Computed properties of Ba2Zn4SiGe3O14 (Pm)

This crystal was derived from BaZn2Si2O7 (Cmc21) by replacing 75% of the Si by Ge in an ordered pattern.

Structure relaxed by r2SCAN in the program VASP. Also run on that structure: the hybrid HSE06 (VASP). Relaxed separately: PBEsol (Quantum ESPRESSO).

Computing times, on virtual CPUs of a shared Intel Xeon server
Method | k-points | One run
r2SCAN (VASP) | 3×3×3 | not given
r2SCAN (GPAW) | 3×3×3 | 23 min on 8 CPUs
PBEsol (Quantum ESPRESSO) | 3×3×3 | not given
HSE06 (VASP) | 2×2×2 | not given
One run is the wall time to compute the 24-atom cell from scratch, at fixed geometry with those k-points, plus any analysis of its bands, orbitals and charges, which differs between methods.

Monoclinic, Pm (No. 6), with a = 7.706 Å, b = 6.679 Å, c = 7.776 Å, β = 116.8°
O 1a (0.398, 0, 0.397), 1b (0.609, 1/2, 0.620), 2c (0.315, 0.221, 0.056), 2c (0.674, 0.297, 0.938), 2c (0.055, 0.222, 0.318), 2c (0.945, 0.278, 0.680), 1a (0.673, 0, 0.262), 1b (0.342, 1/2, 0.735), 1a (0.276, 0, 0.674), 1b (0.719, 1/2, 0.328)
Ge 1a (0.418, 0, 0.173), 1a (0.174, 0, 0.419), 1b (0.825, 1/2, 0.584)
Si 1b (0.580, 1/2, 0.822)
Zn 2c (0.225, 0.252, 0.780), 2c (0.775, 0.256, 0.214)
Ba 1b (0.280, 1/2, 0.278), 1a (0.729, 0, 0.738)

Band gap (eV): r2SCAN gives 3.45, HSE06 gives 4.73, PBEsol gives 2.88
Formation energy (eV/atom): r2SCAN gives −2.247, PBEsol gives −2.074
Volume per atom (Å³): r2SCAN gives 14.89, PBEsol gives 14.81
Harmonic-mean electron mass (m_e): r2SCAN gives 0.392

In r2SCAN the gap is indirect; the valence edge is mainly O p and Zn d; the conduction edge is mainly O s and Zn s. The force field rigid-ion Morse has no result, as it relaxes the crystal to another structure.

At 0 K, the machine-learned potential MACE-MPA-0 finds no imaginary vibration in a supercell of 48 atoms.